Relaxed structures: ZrSi

The crystal structure of ZrSi was changed from Cmmm to Pmm2 or CsCl type. The composition was held, and the atoms and the lattice relaxed within each structure's symmetry.

ZrSi (Pm-3m), unstable to distortion according to a learned potential, relaxed in PBEsol (ABINIT):
{"group": "Pm-3m", "cell": {"a": 3.281}, "sites": [["Si", "1b", 0.5, 0.5, 0.5], ["Zr", "1a", 0, 0, 0]]}
